Relaxed structures: Nb5Cu4Si4

In Nb5Cu4Si4, one Si atom in 12 was replaced by Ge or Pb. All runs used one cell of 39 atoms, in which the atoms and the lattice relaxed.

Nb5Cu4Si4 (I4/m), relaxed in r2SCAN:
{"group": "I4/m", "cell": {"a": 10.176, "c": 3.593}, "sites": [["Cu", "8h", 0.081, 0.3965, 0.5], ["Nb", "2a", 0, 0, 0], ["Nb", "8h", 0.1295, 0.8042, 0.5], ["Si", "8h", 0.0586, 0.2537, 0]]}

Nb5Cu4Si4 (I4/m), relaxed in PBEsol:
{"group": "I4/m", "cell": {"a": 10.128, "c": 3.573}, "sites": [["Cu", "8h", 0.0811, 0.3966, 0.5], ["Nb", "2a", 0, 0, 0], ["Nb", "8h", 0.1293, 0.8041, 0.5], ["Si", "8h", 0.0588, 0.2531, 0]]}

Nb5Cu4Si4 (I4/m), relaxed in HISS:
{"group": "I4/m", "cell": {"a": 10.142, "c": 3.584}, "sites": [["Cu", "8h", 0.0821, 0.3959, 0.5], ["Nb", "2a", 0, 0, 0], ["Nb", "8h", 0.1293, 0.8047, 0.5], ["Si", "8h", 0.059, 0.2523, 0]]}

Nb5Cu4Si4 (I4/m), relaxed in HSE06:
{"group": "I4/m", "cell": {"a": 10.176, "c": 3.592}, "sites": [["Cu", "8h", 0.0822, 0.3961, 0.5], ["Nb", "2a", 0, 0, 0], ["Nb", "8h", 0.129, 0.8048, 0.5], ["Si", "8h", 0.0593, 0.2522, 0]]}

Ge substituting for Si in Nb5Cu4Si4 (I4/m), 1 in 12, relaxed in r2SCAN:
39
Lattice="-5.0983 -5.0918 5.3992 -5.0959 5.0894 -5.3992 5.0959 -5.0894 -5.3992" pbc="T T T"
Si 0.598 -2.578 -7.199
Si -2.592 -0.599 -7.199
Nb -0.019 -0.004 -7.199
Nb 5.094 -5.087 -5.398
Si -2.515 -4.495 -5.402
Cu 0.83 -4.036 -5.405
Nb -1.323 -1.993 -5.402
Cu -4.04 -0.826 -5.396
Nb -1.999 1.32 -5.401
Si -4.502 2.507 -5.401
Nb -3.109 -6.422 -3.616
Cu 1.056 -5.916 -3.602
Cu -1.027 -4.272 -3.633
Nb 3.097 -3.769 -3.598
Nb -3.795 -3.087 -3.622
Si 0.594 -2.582 -3.598
Cu -5.925 -1.057 -3.595
Si -2.584 -0.598 -3.601
Nb -0.002 0.002 -3.6
Cu -4.265 1.054 -3.594
Nb -6.419 3.097 -3.596
Nb 1.315 -8.188 -1.8
Cu -0.792 -6.159 -1.8
Ge -2.515 -4.485 -1.8
Cu 0.828 -4.034 -1.8
Si -5.695 -2.512 -1.8
Nb -1.307 -1.975 -1.8
Nb -8.201 -1.321 -1.8
Cu -4.038 -0.832 -1.8
Cu -6.152 0.824 -1.8
Nb -1.998 1.318 -1.8
Si -0.608 -7.597 0
Nb -3.109 -6.422 0.017
Cu -1.027 -4.272 0.034
Nb -3.795 -3.087 0.022
Cu -5.925 -1.057 -0.004
Si -2.584 -0.598 0.001
Si -2.515 -4.495 1.803
Si -5.704 -2.508 1.799

Ge substituting for Si in Nb5Cu4Si4 (I4/m), 1 in 12, relaxed in HSE06:
39
Lattice="-5.0972 -5.0918 5.398 -5.0948 5.0893 -5.398 5.0948 -5.0893 -5.398" pbc="T T T"
Si 0.605 -2.563 -7.197
Si -2.577 -0.605 -7.197
Nb -0.018 -0.004 -7.197
Nb 5.093 -5.087 -5.397
Si -2.531 -4.489 -5.401
Cu 0.843 -4.031 -5.404
Nb -1.318 -1.987 -5.401
Cu -4.034 -0.839 -5.395
Nb -1.993 1.315 -5.4
Si -4.494 2.523 -5.399
Nb -3.113 -6.416 -3.614
Cu 1.06 -5.929 -3.602
Cu -1.034 -4.257 -3.633
Nb 3.101 -3.774 -3.597
Nb -3.799 -3.094 -3.62
Si 0.601 -2.566 -3.597
Cu -5.937 -1.061 -3.594
Si -2.568 -0.605 -3.6
Nb -0.001 0.002 -3.6
Cu -4.251 1.058 -3.593
Nb -6.413 3.102 -3.595
Nb 1.309 -8.193 -1.799
Cu -0.808 -6.164 -1.799
Ge -2.526 -4.479 -1.799
Cu 0.839 -4.03 -1.799
Si -5.701 -2.527 -1.799
Nb -1.301 -1.97 -1.799
Nb -8.205 -1.316 -1.799
Cu -4.032 -0.846 -1.799
Cu -6.155 0.838 -1.799
Nb -1.992 1.313 -1.799
Si -0.614 -7.613 0.001
Nb -3.113 -6.416 0.015
Cu -1.034 -4.257 0.034
Nb -3.799 -3.094 0.022
Cu -5.937 -1.061 -0.005
Si -2.568 -0.605 0.001
Si -2.531 -4.489 1.803
Si -5.709 -2.524 1.799

Pb substituting for Si in Nb5Cu4Si4 (I4/m), 1 in 12, relaxed in r2SCAN:
39
Lattice="-5.1334 -5.1175 5.4371 -5.1324 5.1165 -5.4371 5.1324 -5.1165 -5.4371" pbc="T T T"
Si 0.6 -2.573 -7.25
Si -2.639 -0.604 -7.25
Nb -0.075 -0.018 -7.25
Cu 0.866 -4.05 -5.472
Nb -1.345 -1.998 -5.452
Si -2.549 -4.521 -5.448
Cu -4.056 -0.837 -5.423
Nb -2.034 1.333 -5.444
Si -4.546 2.529 -5.441
Cu -0.929 -4.324 -3.796
Nb -3.15 -6.5 -3.691
Nb -3.891 -3.064 -3.726
Cu 1.076 -5.953 -3.639
Nb 3.099 -3.783 -3.617
Si 0.587 -2.588 -3.621
Cu -5.99 -1.075 -3.595
Si -2.602 -0.601 -3.63
Cu -4.266 1.066 -3.59
Nb -6.477 3.119 -3.609
Nb 1.315 -8.239 -1.812
Cu -0.666 -6.255 -1.812
Pb -2.464 -4.468 -1.812
Cu 0.822 -4.05 -1.812
Si -5.735 -2.539 -1.812
Nb -1.256 -1.884 -1.812
Nb -8.266 -1.331 -1.812
Cu -4.057 -0.858 -1.812
Cu -6.2 0.838 -1.812
Nb -2.027 1.331 -1.812
Nb -0.01 -10.222 0.009
Si -0.643 -7.636 0.004
Cu -5.99 -1.075 -0.03
Si -2.602 -0.601 0.005
Nb -3.15 -6.5 0.066
Nb -3.891 -3.064 0.101
Cu -0.929 -4.324 0.171
Nb -5.142 -5.106 1.803
Si -2.549 -4.521 1.823
Si -5.775 -2.519 1.808

Pb substituting for Si in Nb5Cu4Si4 (I4/m), 1 in 12, relaxed in PBEsol:
39
Lattice="-5.1095 -5.0897 5.4079 -5.1094 5.0896 -5.4079 5.1094 -5.0896 -5.4079" pbc="T T T"
Si 0.601 -2.555 -7.21
Si -2.622 -0.606 -7.21
Nb -0.075 -0.018 -7.21
Nb -5.118 -5.078 -5.397
Si -2.542 -4.494 -5.418
Cu 0.865 -4.029 -5.441
Nb -1.334 -1.989 -5.423
Cu -4.038 -0.834 -5.394
Nb -2.024 1.324 -5.421
Si -4.522 2.521 -5.412
Cu -0.927 -4.3 -3.769
Nb -3.132 -6.461 -3.669
Nb -3.875 -3.046 -3.706
Cu 1.072 -5.924 -3.619
Nb 3.085 -3.766 -3.592
Si 0.587 -2.569 -3.601
Cu -5.963 -1.068 -3.576
Si -2.582 -0.599 -3.611
Cu -4.245 1.06 -3.572
Nb -6.443 3.101 -3.59
Nb 1.303 -8.194 -1.803
Cu -0.67 -6.217 -1.803
Pb -2.465 -4.44 -1.803
Cu 0.819 -4.03 -1.803
Si -5.709 -2.529 -1.803
Nb -1.248 -1.876 -1.803
Nb -8.226 -1.322 -1.803
Cu -4.036 -0.853 -1.803
Cu -6.171 0.834 -1.803
Nb -2.018 1.321 -1.803
Si -0.644 -7.6 0.004
Cu -5.963 -1.068 -0.029
Si -2.582 -0.599 0.006
Nb -3.132 -6.461 0.063
Nb -3.875 -3.046 0.101
Cu -0.927 -4.3 0.164
Nb -5.118 -5.078 1.792
Si -2.542 -4.494 1.813
Si -5.754 -2.511 1.799

Pb substituting for Si in Nb5Cu4Si4 (I4/m), 1 in 12, relaxed in HISS:
39
Lattice="-5.1133 -5.1025 5.4244 -5.1101 5.0992 -5.4244 5.1101 -5.0992 -5.4244" pbc="T T T"
Si 0.603 -2.552 -7.233
Si -2.618 -0.604 -7.233
Nb -0.069 -0.017 -7.233
Cu 0.871 -4.032 -5.459
Nb -5.121 -5.092 -5.413
Si -2.556 -4.507 -5.437
Nb -1.339 -1.985 -5.442
Cu -4.038 -0.844 -5.411
Nb -2.02 1.328 -5.435
Si -4.52 2.536 -5.425
Cu -0.945 -4.286 -3.786
Nb -3.138 -6.475 -3.675
Nb -3.873 -3.067 -3.713
Cu 1.072 -5.943 -3.63
Nb 3.09 -3.771 -3.606
Si 0.59 -2.563 -3.616
Cu -5.975 -1.079 -3.588
Si -2.576 -0.604 -3.624
Cu -4.239 1.067 -3.582
Nb -6.449 3.114 -3.599
Nb 1.307 -8.217 -1.808
Cu -0.69 -6.247 -1.808
Pb -2.457 -4.454 -1.808
Cu 0.82 -4.03 -1.808
Si -5.715 -2.546 -1.808
Nb -1.247 -1.879 -1.808
Nb -8.237 -1.329 -1.808
Cu -4.029 -0.872 -1.808
Cu -6.181 0.845 -1.808
Nb -2.01 1.324 -1.808
Si -0.642 -7.631 0.006
Cu -5.975 -1.079 -0.028
Si -2.576 -0.604 0.008
Nb -3.138 -6.475 0.059
Nb -3.873 -3.067 0.097
Cu -0.945 -4.286 0.17
Nb -5.121 -5.092 1.797
Si -2.556 -4.507 1.821
Si -5.752 -2.532 1.802

Pb substituting for Si in Nb5Cu4Si4 (I4/m), 1 in 12, relaxed in HSE06:
39
Lattice="-5.1312 -5.119 5.4358 -5.1283 5.116 -5.4358 5.1283 -5.116 -5.4358" pbc="T T T"
Si 0.608 -2.558 -7.248
Si -2.624 -0.609 -7.248
Nb -0.071 -0.017 -7.248
Cu 0.877 -4.047 -5.471
Nb -1.34 -1.991 -5.453
Nb -5.14 -5.108 -5.425
Si -2.566 -4.517 -5.448
Cu -4.053 -0.849 -5.422
Nb -2.026 1.329 -5.445
Si -4.533 2.545 -5.437
Cu -0.943 -4.301 -3.795
Nb -3.15 -6.493 -3.684
Nb -3.892 -3.076 -3.723
Cu 1.075 -5.965 -3.637
Nb 3.102 -3.787 -3.615
Si 0.595 -2.571 -3.623
Cu -5.998 -1.081 -3.594
Si -2.584 -0.609 -3.631
Cu -4.251 1.069 -3.589
Nb -6.468 3.125 -3.606
Nb 1.308 -8.244 -1.812
Cu -0.693 -6.265 -1.812
Pb -2.469 -4.463 -1.812
Cu 0.827 -4.045 -1.812
Si -5.739 -2.557 -1.812
Nb -1.247 -1.883 -1.812
Nb -8.268 -1.329 -1.812
Cu -4.045 -0.877 -1.812
Cu -6.201 0.851 -1.812
Nb -2.018 1.325 -1.812
Si -0.648 -7.656 0.006
Cu -5.998 -1.081 -0.029
Si -2.584 -0.609 0.007
Nb -3.15 -6.493 0.06
Nb -3.892 -3.076 0.099
Cu -0.943 -4.301 0.171
Nb -5.14 -5.108 1.801
Si -2.566 -4.517 1.824
Si -5.777 -2.54 1.806
